GdAu4B (P6/mmm)

The starting structure is that of DyNi4B (Cmmm), with Dy replaced by Gd, and Ni replaced by Au.

Method
VASP relaxed the atoms and the lattice in PBE+U, with PBE PAW potentials (B, Gd, Au), a 520 eV cutoff, Gaussian smearing of 0.1 eV, U = 6 eV on Gd f and 5×5×4 k-points along the computed cell's own vectors. The spins are collinear and spin–orbit coupling is left out, so no moment has an orbital part. An atom's moment is the part within a sphere round it, so the atoms' moments needn't add up to the cell's. In a test, a search of spin orders like the one below ended with antiparallel spins for three in four known antiferromagnets, and with parallel ones for seven in eight ferromagnets.

Computing times, on virtual CPUs of a shared Intel Xeon server
Method | k-points | Work | Runs | Total CPU time
PBE+U (VASP) | 5×5×4 | 1 cell of 12 atoms, relaxed | 6 | 11 h
A total includes any relaxation, mostly from another method's geometry, and further runs for band edges, spin states, other properties or references, whose cells and meshes can differ.

The PBE+U formation energy is against the pure elements, each relaxed by the same method, and has no fitted corrections. In a test on known compounds, such values lay typically 0.05 eV per atom from measured enthalpies, and over 0.18 in one case of ten. It doesn't show whether the crystal is stable against other compounds.

Structure
The crystal is hexagonal (P6/mmm). Its 12-atom cell in POSCAR format:
GdAu4B
1.0
2.9011 -5.0249 0
2.9011 5.0249 0
0 0 7.6211
B Gd Au
2 2 8
Direct
0.1667 0.8333 0.5
0.8333 0.1667 0.5
0.5 0.5 0
0.5 0.5 0.5
0.1667 0.8333 0
0.8333 0.1667 0
0 0 0.6977
0 0.5 0.6977
0.5 0 0.6977
0 0 0.3023
0 0.5 0.3023
0.5 0 0.3023

Spin moments in μB, in the same order of atoms:
PBE+U: 0.00 0.00 7.01 7.00 0.01 0.01 0.01 0.01 0.01 0.01 0.01 0.01

Results
Property | Method and value
Net spin moment of the 12-atom cell | PBE+U gives 15.09 μB
Formation energy | PBE+U gives −0.169 eV/atom
Volume | PBE+U gives 18.52 Å³ per atom

In PBE+U the state given has parallel spins, and no gap or one of under 0.1 eV. Its spins started with sizes of 7 μB on Gd. The crystal was first relaxed from a start with parallel spins, and two other patterns of signs were then tried at that geometry. The first state is the one given. The nearest other had antiparallel spins that cancel, and lay 3 meV per atom of Gd above it. So small a difference leaves the true order open. The relaxation kept the symmetry of the atoms and their starting spins. Any distortions of under 0.02 Å were then averaged out. The crystal started in the space group Cmmm and ended in P6/mmm.